Relaxed structures: Sr2MgWO6

Biaxial strain was applied to Sr2MgWO6 in the (001) plane. Positive strain is tensile. The atoms and the rest of the lattice relaxed, so that the only stress is the imposed one.

Sr2MgWO6 (I4/m), -1% biaxial strain in the (001) plane, relaxed in PBEsol (VASP):
{"group": "I4/m", "cell": {"a": 5.5, "c": 8.033}, "sites": [["Mg", "2a", 0, 0, 0], ["O", "4e", 0, 0, 0.2592], ["O", "8h", 0.1996, 0.7145, 0.5], ["Sr", "4d", 0, 0.5, 0.25], ["W", "2b", 0, 0, 0.5]]}

Sr2MgWO6 (I4/m), +1% biaxial strain in the (001) plane, relaxed in PBE (our DFT code):
{"group": "I4/m", "cell": {"a": 5.676, "c": 7.987}, "sites": [["Mg", "2a", 0, 0, 0], ["O", "4e", 0, 0, 0.2583], ["O", "8h", 0.2016, 0.7238, 0.5], ["Sr", "4d", 0, 0.5, 0.25], ["W", "2b", 0, 0, 0.5]]}

Sr2MgWO6 (I4/m), +1% biaxial strain in the (001) plane, relaxed in PBEsol (VASP):
{"group": "I4/m", "cell": {"a": 5.611, "c": 7.913}, "sites": [["Mg", "2a", 0, 0, 0], ["O", "4e", 0, 0, 0.2572], ["O", "8h", 0.2027, 0.7219, 0.5], ["Sr", "4d", 0, 0.5, 0.25], ["W", "2b", 0, 0, 0.5]]}

Sr2MgWO6 (I4/m), +1% biaxial strain in the (001) plane, relaxed in r2SCAN (our DFT code):
{"group": "I4/m", "cell": {"a": 5.626, "c": 7.912}, "sites": [["Mg", "2a", 0, 0, 0], ["O", "4e", 0, 0, 0.258], ["O", "8h", 0.207, 0.7276, 0.5], ["Sr", "4d", 0, 0.5, 0.25], ["W", "2b", 0, 0, 0.5]]}

Sr2MgWO6 (I4/m), +2% biaxial strain in the (001) plane, relaxed in PBE (our DFT code):
{"group": "I4/m", "cell": {"a": 5.733, "c": 7.933}, "sites": [["Mg", "2a", 0, 0, 0], ["O", "4e", 0, 0, 0.2573], ["O", "8h", 0.2017, 0.7264, 0.5], ["Sr", "4d", 0, 0.5, 0.25], ["W", "2b", 0, 0, 0.5]]}

Sr2MgWO6 (I4/m), +2% biaxial strain in the (001) plane, relaxed in PBEsol (VASP):
{"group": "I4/m", "cell": {"a": 5.667, "c": 7.862}, "sites": [["Mg", "2a", 0, 0, 0], ["O", "4e", 0, 0, 0.2564], ["O", "8h", 0.2034, 0.725, 0.5], ["Sr", "4d", 0, 0.5, 0.25], ["W", "2b", 0, 0, 0.5]]}

Sr2MgWO6 (I4/m), +2% biaxial strain in the (001) plane, relaxed in r2SCAN (our DFT code):
{"group": "I4/m", "cell": {"a": 5.682, "c": 7.859}, "sites": [["Mg", "2a", 0, 0, 0], ["O", "4e", 0, 0, 0.2571], ["O", "8h", 0.2078, 0.7309, 0.5], ["Sr", "4d", 0, 0.5, 0.25], ["W", "2b", 0, 0, 0.5]]}

Sr2MgWO6 (I4/m), +2% biaxial strain in the (001) plane, relaxed in LDA (SIESTA):
{"group": "I4/m", "cell": {"a": 5.614, "c": 7.803}, "sites": [["Mg", "2a", 0, 0, 0], ["O", "4e", 0, 0, 0.2561], ["O", "8h", 0.2053, 0.7256, 0.5], ["Sr", "4d", 0, 0.5, 0.25], ["W", "2b", 0, 0, 0.5]]}

Sr2MgWO6 (I4/m), +2% biaxial strain in the (001) plane, other dimensions held, relaxed in PBE (our DFT code):
{"group": "I4/m", "cell": {"a": 5.733, "c": 8.046}, "sites": [["Mg", "2a", 0, 0, 0], ["O", "4e", 0, 0, 0.2592], ["O", "8h", 0.2001, 0.7251, 0.5], ["Sr", "4d", 0, 0.5, 0.25], ["W", "2b", 0, 0, 0.5]]}

Sr2MgWO6 (I4/m), +2% biaxial strain in the (001) plane, other dimensions held, relaxed in PBEsol (VASP):
{"group": "I4/m", "cell": {"a": 5.667, "c": 7.97}, "sites": [["Mg", "2a", 0, 0, 0], ["O", "4e", 0, 0, 0.2581], ["O", "8h", 0.2014, 0.7235, 0.5], ["Sr", "4d", 0, 0.5, 0.25], ["W", "2b", 0, 0, 0.5]]}

Sr2MgWO6 (I4/m), +2% biaxial strain in the (001) plane, other dimensions held, relaxed in r2SCAN (our DFT code):
{"group": "I4/m", "cell": {"a": 5.682, "c": 7.97}, "sites": [["Mg", "2a", 0, 0, 0], ["O", "4e", 0, 0, 0.2589], ["O", "8h", 0.2056, 0.729, 0.5], ["Sr", "4d", 0, 0.5, 0.25], ["W", "2b", 0, 0, 0.5]]}
